Relaxed structures: AgInTe2

Films of AgInTe2 with (11-20) faces were cut to different thicknesses. Each has the bulk's composition, and bare surfaces. The in-plane lattice was held at the bulk's, and all atoms relaxed.

AgInTe2 (R3m), relaxed in PBEsol (GPAW):
{"group": "R3m", "cell": {"a": 4.35, "c": 19.313}, "sites": [["Ag", "3a", 0, 0, 0.3772], ["In", "3a", 0, 0, 0.6339], ["Te", "3a", 0, 0, 0.1025], ["Te", "3a", 0, 0, 0.8864]]}

The (11-20) surface of AgInTe2 (R3m), 4.4 Å film, relaxed in PBEsol (GPAW):
8
Lattice="6.9115 0.006 0 -2.7435 7.0165 0 0 0 15.212" pbc="T T F"
In -1.541 6.913 5.831
Te 0.348 4.597 6.534
Te 3.555 1.79 6.694
Ag 5.975 0.746 7.645
Ag 4.603 4.254 7.567
Te 2.183 5.298 8.518
Te 1.72 1.089 8.678
In -0.17 3.404 9.381

The (11-20) surface of AgInTe2 (R3m), 6.6 Å film, relaxed in PBEsol (GPAW):
12
Lattice="6.9115 0.006 0 -2.7435 7.0165 0 0 0 17.424" pbc="T T F"
Te 4.346 2.637 6.08
In 4.509 5.491 6.549
Te 0.505 5.09 6.602
Ag 6.337 1.055 6.977
Te 1.617 1.221 8.712
Ag 3.854 2.944 8.712
In -0.261 3.36 8.712
Te 2.228 6.078 8.712
Ag 6.337 1.055 10.447
Te 0.505 5.09 10.822
In 4.509 5.491 10.875
Te 4.346 2.637 11.344

The (11-20) surface of AgInTe2 (R3m), 8.8 Å film, relaxed in PBEsol (GPAW):
16
Lattice="6.9115 0.006 0 -2.7435 7.0165 0 0 0 19.6359" pbc="T T F"
In -1.971 5.883 5.792
Te 4.477 2.875 6.161
Ag 6.262 0.991 6.741
Te 0.651 4.852 6.763
Te 2.742 5.862 8.352
Te 1.482 1.246 8.541
Ag 3.576 3.103 8.732
In -0.547 3.278 8.716
Ag 2.204 6.611 10.904
In -1.919 6.787 10.92
Te 0.11 4.754 11.095
Te 4.113 2.354 11.284
Te 2.023 1.344 12.873
Ag 4.891 4.5 12.895
Te 3.105 6.384 13.475
In -0.599 2.375 13.844
